Crystal record: MoW6Co (P-6m2)

MoW6Co was modelled from MoRe6Co (P-6m2; itself made from MoRe3 by substitution) by replacing Re by W.

Structure relaxed by PBEsol in the program VASP. Also run on that structure: r2SCAN (Quantum ESPRESSO). Relaxed separately: the machine-learned potential MACE-MPA-0.

Computing times, on virtual CPUs of a shared server
Method | k-points | One run
PBEsol (VASP) | 8×8×8 | not given
r2SCAN (Quantum ESPRESSO) | 8×8×8 | 16 min on 16 CPUs
MACE-MPA-0 | n/a | under 1 s on 1 CPU
One run is the wall time to compute the 8-atom cell from scratch, at fixed geometry with those k-points, plus any analysis of its bands, orbitals and charges, which differs between methods.

A machine-learned potential finds that this structure, once disturbed, distorts and gains at least 252 meV per atom. The density of states is a broadened average over interpolated bands, and can be 20% or more from the value at the Fermi level itself. The spins were started parallel, and another order may lie lower.

The crystal is hexagonal (P-6m2). Its primitive cell in fractional coordinates:
a, b, c = 5.477, 5.477, 4.696 Å; α, β, γ = 90°, 90°, 120°
Co 0.3333 0.6667 0
Mo 0 0 0.5
W 0.8306 0.6612 0
W 0.8306 0.1694 0
W 0.3388 0.1694 0
W 0.4973 0.9946 0.5
W 0.4973 0.5027 0.5
W 0.0054 0.5027 0.5

At 0 K, MACE-MPA-0 finds it unstable, with imaginary vibration at the zone centre (down to 52i cm⁻¹). In PBEsol it is unstable against its elements.

Property | PBEsol | MACE-MPA-0 | r2SCAN
Formation energy (eV/atom) | 0.447 | 0.404 | n/a
Spin moment per atom (μB) | 0.09 | n/a | 0.19
Volume per atom (Å³) | 15.25 | 15.65 | n/a
Density of states at E_F (states/eV per atom) | 1.25 | n/a | 1.06

It has no band gap in PBEsol, and the states at the Fermi level are mainly W d and Co d.